Trigonal ScAgMo2O8 from first principles

The starting structure is a calculated one from the Alexandria database (agm004878118).

Method
Structure relaxed by HSE06 in our DFT code. Also run on that structure: mBEEF (VASP). Relaxed separately: r2SCAN (our DFT code) and the machine-learned potential PET-MAD-S 1.6+D3(BJ).

Computing times, on virtual CPUs of a shared AMD EPYC server
Method | k-points | One run
HSE06 (our DFT code) | 5×5×4 | 65 s on 2 CPUs
r2SCAN (our DFT code) | 5×5×4 | 32 s on 1 CPU
mBEEF (VASP) | 5×5×4 | not given
r2SCAN+rVV10 (our DFT code) | 5×5×4 | 33 s on 1 CPU
DD-r2SCANH (VASP) | 3×3×2 | not given
HSE06+BSE (VASP) | 5×5×4 | not given
PET-MAD-S 1.6+D3(BJ) | n/a | under 1 s on 1 CPU
One run is the wall time to compute the 12-atom cell from scratch, at fixed geometry with those k-points, plus any analysis of its bands, orbitals and charges, which differs between methods. One run of DD-r2SCANH (VASP) leaves out the run for its permittivity. The time of a method with +BSE in its name includes its semilocal bands and screening, but not the run whose gap it borrows.

A machine-learned potential finds that this structure, once disturbed, distorts and gains at least 11 meV per atom. mBEEF is a meta-GGA that was fitted to molecules, solids and adsorption together. mBEEF typically makes a semiconductor's gap 0.5 eV too narrow.

Properties
Property | Method and value
Band gap (eV) | HSE06 gives 4.80, r2SCAN gives 3.20, mBEEF gives 3.51
Formation energy (eV/atom) | HSE06 gives −2.123, r2SCAN gives −2.252
Volume per atom (Å³) | HSE06 gives 15.98, r2SCAN gives 15.58, PET-MAD-S 1.6+D3(BJ) gives 15.44
Highest TO phonon at Γ (cm⁻¹) | PET-MAD-S 1.6+D3(BJ) gives 951

The hybrid DD-r2SCANH in the program VASP disagrees on the band gap, giving 6.11 eV. Excitons were added by the Bethe-Salpeter equation (HSE06+BSE, in VASP), on PBEsol bands moved rigidly to the gap of HSE06. In tests, such excitons' binding energies lay up to 35% above those of published calculations. The ions are held still. In a polar crystal their screening weakens the real binding, at times severalfold if it is well under 1 eV. The equation's k-mesh and limited bands can put its refractive index 5% off, or 10% near the absorption edge. HSE06's gap is often 1 to 3 eV too narrow in a wide-gap crystal, and about 1 eV in a thin film, which puts the excitons too low by as much, and an index up to 15% too high. In HSE06+BSE, the lowest direct exciton's binding energy is 1.48 eV, the lowest bright exciton's energy is 3.85 eV and the mean refractive index at 589 nm is 2.07. The binding energy counts from the smallest direct gap, and that exciton is dark or weak.

Stability
At 0 K, PBEsol in our DFT code finds it unstable, with imaginary vibration at the zone centre (down to 52i cm⁻¹).

Structure
data_ScAgMo2O8
_symmetry_space_group_name_H-M 'P-3m1'
_symmetry_Int_Tables_number 164
_cell_length_a 5.804
_cell_length_b 5.804
_cell_length_c 6.572
_cell_angle_alpha 90
_cell_angle_beta 90
_cell_angle_gamma 120
loop_
_atom_site_label
_atom_site_fract_x
_atom_site_fract_y
_atom_site_fract_z
O1 0.6667 0.3333 0.0359
O2 0.1657 0.3315 0.3074
Sc1 0 0 0.5
Mo1 0.3333 0.6667 0.2221
Ag1 0 0 0

Sc has 6 O at 2.09 Å; Ag has 6 O at 2.62 Å; Mo has 4 O at 1.70 to 1.78 Å.